Relaxed structures: BaSi2

In BaSi2, a fraction x of the Ba atoms was replaced by Sr. Every composition used one cell of 9 atoms with 3 of these sites, and the atoms and the lattice relaxed.

Ba2SrSi6 (R-3), relaxed in PBEsol (VASP):
{"group": "R-3", "cell": {"a": 6.951, "c": 15.461}, "sites": [["Ba", "6c", 0, 0, 0.3329], ["Si", "18f", 0.0028, 0.673, 0.1445], ["Sr", "3a", 0, 0, 0]]}

Ba2SrSi6 (R-3), relaxed in LDA (GPAW):
{"group": "R-3", "cell": {"a": 6.915, "c": 15.325}, "sites": [["Ba", "6c", 0, 0, 0.3329], ["Si", "18f", 0.0029, 0.6734, 0.145], ["Sr", "3a", 0, 0, 0]]}

Ba2SrSi6 (R-3), relaxed in TM (VASP):
{"group": "R-3", "cell": {"a": 6.953, "c": 15.428}, "sites": [["Ba", "6c", 0, 0, 0.3329], ["Si", "18f", 0.0031, 0.6736, 0.1458], ["Sr", "3a", 0, 0, 0]]}

Ba2SrSi6 (R-3), relaxed in vdW-DF-C09 (SIESTA):
{"group": "R-3", "cell": {"a": 7.003, "c": 15.572}, "sites": [["Ba", "6c", 0, 0, 0.3326], ["Si", "18f", 0.0033, 0.6743, 0.1429], ["Sr", "3a", 0, 0, 0]]}

BaSr2Si6 (R-3), relaxed in PBEsol (VASP):
{"group": "R-3", "cell": {"a": 6.908, "c": 15.278}, "sites": [["Ba", "3a", 0, 0, 0], ["Si", "18f", 0.0031, 0.3402, 0.8571], ["Sr", "6c", 0, 0, 0.3343]]}

SrSi2 (P-3m1), relaxed in LDA (GPAW):
{"group": "P-3m1", "cell": {"a": 3.937, "c": 4.951}, "sites": [["Si", "2d", "1/3", "2/3", 0.5749], ["Sr", "1a", 0, 0, 0]]}

SrSi2 (P-3m1), relaxed in TM (VASP):
{"group": "P-3m1", "cell": {"a": 3.964, "c": 4.995}, "sites": [["Si", "2d", "1/3", "2/3", 0.4273], ["Sr", "1a", 0, 0, 0]]}

SrSi2 (P-3m1), relaxed in vdW-DF-C09 (SIESTA):
{"group": "P-3m1", "cell": {"a": 3.987, "c": 5.041}, "sites": [["Si", "2d", "1/3", "2/3", 0.4204], ["Sr", "1a", 0, 0, 0]]}
